Relaxed structures: RbN3

In RbN3, one Rb atom in 8 was replaced by Na or Ra. All runs used one cell of 32 atoms, in which the atoms and the lattice relaxed.

RbN3 (I4/mcm), relaxed in BEEF-vdW (VASP):
{"group": "I4/mcm", "cell": {"a": 6.507, "c": 7.692}, "sites": [["N", "4d", 0, 0.5, 0], ["N", "8h", 0.1291, 0.3709, 0.5], ["Rb", "4a", 0, 0, 0.25]]}

Na substituting for Rb in RbN3 (I4/mcm), 1 in 8, relaxed in r2SCAN (VASP):
{"group": "I422", "cell": {"a": 8.813, "c": 14.642}, "sites": [["N", "16k", 0.112, 0.237, 0.3869], ["N", "16k", 0.1207, 0.252, 0.8739], ["N", "16k", 0.2426, 0.2455, 0.6196], ["Na", "2b", 0, 0, 0.5], ["Rb", "2a", 0, 0, 0], ["Rb", "4c", 0, 0.5, 0], ["Rb", "4d", 0, 0.5, 0.25], ["Rb", "4e", 0, 0, 0.2522]]}

Na substituting for Rb in RbN3 (I4/mcm), 1 in 8, relaxed in BEEF-vdW (VASP):
{"group": "I422", "cell": {"a": 9.082, "c": 15.139}, "sites": [["N", "16k", 0.1163, 0.2376, 0.3861], ["N", "16k", 0.1231, 0.2517, 0.8734], ["N", "16k", 0.2431, 0.2465, 0.6202], ["Na", "2b", 0, 0, 0.5], ["Rb", "2a", 0, 0, 0], ["Rb", "4c", 0, 0.5, 0], ["Rb", "4d", 0, 0.5, 0.25], ["Rb", "4e", 0, 0, 0.2527]]}

Ra substituting for Rb in RbN3 (I4/mcm), 1 in 8, spin-polarized, relaxed in r2SCAN (VASP):
{"group": "I422", "cell": {"a": 8.881, "c": 15.252}, "sites": [["N", "16k", 0.1158, 0.2389, 0.3797], ["N", "16k", 0.1177, 0.2521, 0.8701], ["N", "16k", 0.2427, 0.2493, 0.6268], ["Ra", "2b", 0, 0, 0.5], ["Rb", "2a", 0, 0, 0], ["Rb", "4c", 0, 0.5, 0], ["Rb", "4d", 0, 0.5, 0.25], ["Rb", "4e", 0, 0, 0.2446]]}

Ra substituting for Rb in RbN3 (I4/mcm), 1 in 8, spin-polarized, relaxed in PBEsol (VASP):
{"group": "I422", "cell": {"a": 8.82, "c": 15.189}, "sites": [["N", "16k", 0.1155, 0.2528, 0.8698], ["N", "16k", 0.1157, 0.2374, 0.3812], ["N", "16k", 0.2415, 0.2502, 0.626], ["Ra", "2b", 0, 0, 0.5], ["Rb", "2a", 0, 0, 0], ["Rb", "4c", 0, 0.5, 0], ["Rb", "4d", 0, 0.5, 0.25], ["Rb", "4e", 0, 0, 0.2451]]}

Ra substituting for Rb in RbN3 (I4/mcm), 1 in 8, spin-polarized, relaxed in BEEF-vdW (VASP):
{"group": "I422", "cell": {"a": 9.152, "c": 15.812}, "sites": [["N", "16k", 0.1179, 0.237, 0.3807], ["N", "16k", 0.1235, 0.2519, 0.866], ["N", "16k", 0.2417, 0.2473, 0.6286], ["Ra", "2b", 0, 0, 0.5], ["Rb", "2a", 0, 0, 0], ["Rb", "4c", 0, 0.5, 0], ["Rb", "4d", 0, 0.5, 0.25], ["Rb", "4e", 0, 0, 0.2444]]}
